Computed properties of Pb4GeCSn2 (Pm)

Pb4GeCSn2 was modelled from Si2GeSn (Pm; itself made from Sn by substitution) by replacing 50% of the Ge by C in an ordered pattern, then replacing Si by Pb.

How was it computed?
The geometry is from PBEsol (our DFT code, 420 eV cutoff) under symmetry constraints. Values from PBE (VASP) follow a separate relaxation.

Computing times, on virtual CPUs of a shared Intel Xeon (Granite Rapids) server
Method | k-points | One run
PBEsol (our DFT code) | 5×9×5 | 3.5 min on 1 CPU
PBE (VASP) | 5×9×5 | not given
r2SCAN (VASP) | 5×9×5 | not given
One run is the wall time to compute the 8-atom cell from scratch, at fixed geometry with those k-points, plus any analysis of its bands, orbitals and charges, which differs between methods.

An atom moved by 1.9 Å as the cell relaxed, so its bonds may not be those that it was built with. The cell's proportions changed by 38% as it relaxed. A machine-learned potential finds that this structure, once disturbed, distorts and gains at least 11 meV per atom. The density of states is a broadened average over interpolated bands, and can be 20% or more from the value at the Fermi level itself. The formation energy's elemental references include diamond-cubic C.

Where are the atoms?
data_Pb4GeCSn2
_symmetry_space_group_name_H-M 'Pm'
_symmetry_Int_Tables_number 6
_cell_length_a 8.096
_cell_length_b 3.43
_cell_length_c 8.207
_cell_angle_alpha 90
_cell_angle_beta 111.23
_cell_angle_gamma 90
loop_
_atom_site_label
_atom_site_fract_x
_atom_site_fract_y
_atom_site_fract_z
Pb1 0.1039 0 0.6232
Pb2 0.5854 0.5 0.4538
Pb3 0.9018 0.5 0.8507
Pb4 0.3664 0.5 0.976
C1 0.0415 0 0.3244
Ge1 0.5848 0 0.8189
Sn1 0.7511 0 0.1983
Sn2 0.1651 0.5 0.2548

What is known of its stability?
At 0 K, PBEsol finds no imaginary vibration at the zone centre. In PBEsol it is unstable against its elements.

What does the calculation predict?
Formation energy (eV/atom): PBEsol gives 0.409, PBE gives 0.402
Volume per atom (Å³): PBEsol gives 26.56, PBE gives 28.21
Density of states at E_F (states/eV per atom): PBEsol gives 0.40, PBE gives 0.39
Highest phonon at Γ (cm⁻¹): PBEsol gives 537

It has no band gap in PBEsol. The machine-learned potential PET-OMat-S has no result, as it relaxes the crystal to another structure.